Relaxed structures: ScGaN2

A uniaxial stress strained ScGaN2 along [11-20]. Positive strain is tensile. Indices refer to the conventional cell of the ordered crystal (R-3m). On the cubic axes of the simpler crystal in which Sc and Ga aren't told apart, [11-20] is of the type <110>. The atoms and the rest of the lattice relaxed, so that the only stress is the imposed one.

ScGaN2 (R-3m), -3% uniaxial strain along [11-20], relaxed in PBEsol (VASP):
{"group": "C2/m", "cell": {"a": 5.456, "b": 3.015, "c": 5.322, "beta": 111.52}, "sites": [["Ga", "2d", 0, 0.5, 0.5], ["N", "4i", 0.2405, 0, 0.7404], ["Sc", "2a", 0, 0, 0]]}

ScGaN2 (R-3m), -1.5% uniaxial strain along [11-20], relaxed in PBEsol (VASP):
{"group": "C2/m", "cell": {"a": 5.42, "b": 3.062, "c": 5.281, "beta": 110.84}, "sites": [["Ga", "2d", 0, 0.5, 0.5], ["N", "4i", 0.2435, 0, 0.7403], ["Sc", "2a", 0, 0, 0]]}

ScGaN2 (R-3m), +1.5% uniaxial strain along [11-20], relaxed in PBEsol (VASP):
{"group": "C2/m", "cell": {"a": 5.351, "b": 3.155, "c": 5.203, "beta": 109.12}, "sites": [["Ga", "2d", 0, 0.5, 0.5], ["N", "4i", 0.2496, 0.5, 0.2592], ["Sc", "2a", 0, 0, 0]]}

ScGaN2 (R-3m), +3% uniaxial strain along [11-20], relaxed in PBEsol (VASP):
{"group": "C2/m", "cell": {"a": 5.32, "b": 3.202, "c": 5.168, "beta": 108.16}, "sites": [["Ga", "2d", 0, 0.5, 0.5], ["N", "4i", 0.246, 0.5, 0.2587], ["Sc", "2a", 0, 0, 0]]}

ScGaN2 (R-3m), +3% uniaxial strain along [11-20], other dimensions held, relaxed in PBEsol (VASP):
{"group": "C2/m", "cell": {"a": 5.384, "b": 3.202, "c": 5.241, "beta": 110.03}, "sites": [["Ga", "2d", 0, 0.5, 0.5], ["N", "4i", 0.2496, 0, 0.7412], ["Sc", "2a", 0, 0, 0]]}
